Relaxed structures: Ca3MoO6

In Ca3MoO6, one Mo atom in 4 (site 2 of 2) was replaced by V or Ta. All runs used one cell of 40 atoms, in which the atoms and the lattice relaxed.

Ca3MoO6 (R-3), relaxed in r2SCAN:
{"group": "R-3", "cell": {"a": 9.347, "c": 10.938}, "sites": [["Ca", "18f", 0.0422, 0.2699, 0.2047], ["Mo", "3a", 0, 0, 0], ["Mo", "3b", 0, 0, 0.5], ["O", "18f", 0.0264, 0.1776, 0.8962], ["O", "18f", 0.027, 0.1851, 0.4037]]}

Ca3MoO6 (R-3), relaxed in r2SCAN+rVV10:
{"group": "R-3", "cell": {"a": 9.322, "c": 10.893}, "sites": [["Ca", "18f", 0.0423, 0.2701, 0.2045], ["Mo", "3a", 0, 0, 0], ["Mo", "3b", 0, 0, 0.5], ["O", "18f", 0.0263, 0.1851, 0.4034], ["O", "18f", 0.0265, 0.178, 0.8959]]}

V substituting for Mo (site 2 of 2) in Ca3MoO6 (R-3), 1 in 4, spin-polarized, relaxed in r2SCAN:
{"group": "R-3", "cell": {"a": 9.314, "c": 21.904}, "sites": [["Ca", "18f", 0.0417, 0.2676, 0.147], ["Ca", "18f", 0.0435, 0.272, 0.6473], ["Mo", "3b", 0, 0, 0.5], ["Mo", "6c", 0, 0, 0.2508], ["O", "18f", 0.0237, 0.1799, 0.0474], ["O", "18f", 0.027, 0.1783, 0.8012], ["O", "18f", 0.0271, 0.178, 0.3026], ["O", "18f", 0.0272, 0.1858, 0.5481], ["V", "3a", 0, 0, 0]]}

V substituting for Mo (site 2 of 2) in Ca3MoO6 (R-3), 1 in 4, spin-polarized, relaxed in PBEsol:
{"group": "R-3", "cell": {"a": 9.27, "c": 21.783}, "sites": [["Ca", "18f", 0.042, 0.2676, 0.1471], ["Ca", "18f", 0.0442, 0.2725, 0.6476], ["Mo", "3b", 0, 0, 0.5], ["Mo", "6c", 0, 0, 0.2508], ["O", "18f", 0.0246, 0.1811, 0.0475], ["O", "18f", 0.0271, 0.1791, 0.8015], ["O", "18f", 0.0273, 0.1865, 0.5483], ["O", "18f", 0.0274, 0.1788, 0.3027], ["V", "3a", 0, 0, 0]]}

V substituting for Mo (site 2 of 2) in Ca3MoO6 (R-3), 1 in 4, spin-polarized, relaxed in r2SCAN+rVV10:
{"group": "R-3", "cell": {"a": 9.289, "c": 21.81}, "sites": [["Ca", "18f", 0.0418, 0.2678, 0.1472], ["Ca", "18f", 0.0437, 0.2724, 0.6474], ["Mo", "3b", 0, 0, 0.5], ["Mo", "6c", 0, 0, 0.2509], ["O", "18f", 0.0229, 0.1798, 0.0476], ["O", "18f", 0.0264, 0.1858, 0.5482], ["O", "18f", 0.027, 0.1787, 0.8013], ["O", "18f", 0.0272, 0.1783, 0.3027], ["V", "3a", 0, 0, 0]]}

V substituting for Mo (site 2 of 2) in Ca3MoO6 (R-3), 1 in 4, spin-polarized, relaxed in HSE06:
{"group": "R-3", "cell": {"a": 9.303, "c": 21.931}, "sites": [["Ca", "18f", 0.0414, 0.2672, 0.1468], ["Ca", "18f", 0.0429, 0.2712, 0.647], ["Mo", "3b", 0, 0, 0.5], ["Mo", "6c", 0, 0, 0.2507], ["O", "18f", 0.024, 0.1787, 0.0471], ["O", "18f", 0.0268, 0.1773, 0.8008], ["O", "18f", 0.0269, 0.177, 0.302], ["O", "18f", 0.0285, 0.185, 0.5478], ["V", "3a", 0, 0, 0]]}

Ta substituting for Mo (site 2 of 2) in Ca3MoO6 (R-3), 1 in 4, spin-polarized, relaxed in r2SCAN:
{"group": "R-3", "cell": {"a": 9.385, "c": 21.912}, "sites": [["Ca", "18f", 0.0408, 0.2677, 0.6479], ["Ca", "18f", 0.0415, 0.2702, 0.1476], ["Mo", "3b", 0, 0, 0.5], ["Mo", "6c", 0, 0, 0.2493], ["O", "18f", 0.026, 0.1837, 0.5481], ["O", "18f", 0.0261, 0.1768, 0.8026], ["O", "18f", 0.0271, 0.1773, 0.3011], ["O", "18f", 0.0285, 0.1926, 0.0485], ["Ta", "3a", 0, 0, 0]]}

Ta substituting for Mo (site 2 of 2) in Ca3MoO6 (R-3), 1 in 4, spin-polarized, relaxed in PBEsol:
{"group": "R-3", "cell": {"a": 9.336, "c": 21.808}, "sites": [["Ca", "18f", 0.0418, 0.2698, 0.1474], ["Ca", "18f", 0.0418, 0.2688, 0.6483], ["Mo", "3b", 0, 0, 0.5], ["Mo", "6c", 0, 0, 0.2493], ["O", "18f", 0.0259, 0.1843, 0.5482], ["O", "18f", 0.0263, 0.1776, 0.8029], ["O", "18f", 0.0275, 0.1782, 0.301], ["O", "18f", 0.0293, 0.1942, 0.0486], ["Ta", "3a", 0, 0, 0]]}

Ta substituting for Mo (site 2 of 2) in Ca3MoO6 (R-3), 1 in 4, spin-polarized, relaxed in r2SCAN+rVV10:
{"group": "R-3", "cell": {"a": 9.358, "c": 21.825}, "sites": [["Ca", "18f", 0.0409, 0.2677, 0.6479], ["Ca", "18f", 0.0418, 0.2707, 0.1478], ["Mo", "3b", 0, 0, 0.5], ["Mo", "6c", 0, 0, 0.2493], ["O", "18f", 0.0254, 0.1839, 0.5482], ["O", "18f", 0.0262, 0.1772, 0.8027], ["O", "18f", 0.0271, 0.1777, 0.3012], ["O", "18f", 0.0277, 0.1925, 0.0487], ["Ta", "3a", 0, 0, 0]]}

Ta substituting for Mo (site 2 of 2) in Ca3MoO6 (R-3), 1 in 4, spin-polarized, relaxed in HSE06:
{"group": "R-3", "cell": {"a": 9.377, "c": 21.95}, "sites": [["Ca", "18f", 0.0395, 0.2654, 0.6473], ["Ca", "18f", 0.0417, 0.2708, 0.1479], ["Mo", "3b", 0, 0, 0.5], ["Mo", "6c", 0, 0, 0.2492], ["O", "18f", 0.0259, 0.1758, 0.802], ["O", "18f", 0.0266, 0.1762, 0.3007], ["O", "18f", 0.0278, 0.1833, 0.5478], ["O", "18f", 0.0284, 0.1915, 0.0485], ["Ta", "3a", 0, 0, 0]]}
